Crystal record: Sc3IrIn2Al3 (P-62m)

The starting structure is a calculated one from the Alexandria database (agm002368282).

r2SCAN: meta-GGA DFT (our DFT code), gave the structure
PBEsol: plane-wave DFT (our DFT code), relaxed for itself
PET-OMAD-S: machine-learned potential, relaxed for itself

Computing times, on virtual CPUs of a shared AMD EPYC server
Method | k-points | One run
r2SCAN (our DFT code) | 6×6×8 | 47 s on 1 CPU
PBEsol (our DFT code) | 6×6×8 | 32 s on 1 CPU
TM (VASP) | 6×6×8 | not given
rSCAN (GPAW) | 6×6×8 | not given
HSE06 (our DFT code) | 6×6×8 | 46 s on 6 CPUs
HSE12 (our DFT code) | 6×6×8 | 46 s on 6 CPUs
PET-OMAD-S | n/a | under 1 s on 1 CPU
One run is the wall time to compute the 9-atom cell from scratch, at fixed geometry with those k-points, plus any analysis of its bands, orbitals and charges, which differs between methods.

The resistivity is only the part that phonons cause in a perfect, ordered crystal, by the Boltzmann equation with harmonic phonons and no thermal expansion. In tests, half of 74 compounds measured 1.1 to 2 times r2SCAN's value, or 1.2 to 2.1 times PBEsol's, in part from their defects. A quarter measured more, carbides often several times as much, and a few about a third less than was computed. Spin-orbit coupling is left out, and can matter with Ir: in tests with Ta, W, Re, Ir and Pt, leaving it out put the resistivity 4 to 36% low. The mean over directions is the inverse of the mean conductivity, and is near a polycrystal's value.

data_Sc3IrIn2Al3
_symmetry_space_group_name_H-M 'P-62m'
_symmetry_Int_Tables_number 189
_cell_length_a 6.941
_cell_length_b 6.941
_cell_length_c 4.202
_cell_angle_alpha 90
_cell_angle_beta 90
_cell_angle_gamma 120
loop_
_atom_site_label
_atom_site_fract_x
_atom_site_fract_y
_atom_site_fract_z
Al1 0 0.7741 0.5
Sc1 0 0.3971 0
In1 0.3333 0.6667 0.5
Ir1 0 0 0

Property | r2SCAN | PBEsol | PET-OMAD-S
Formation energy (eV/atom) | −0.720 | −0.642 | −0.634
Volume per atom (Å³) | 19.48 | 19.10 | 19.09
Resistivity from phonons at 300 K (mean over directions), in μΩ cm | 23.4 | 25.7 | n/a
Bulk modulus (GPa) | n/a | 94 | 85

It has no band gap in r2SCAN. It has none in HSE06 or HSE12 either.

At 0 K, r2SCAN finds no imaginary vibration in a supercell of 108 atoms.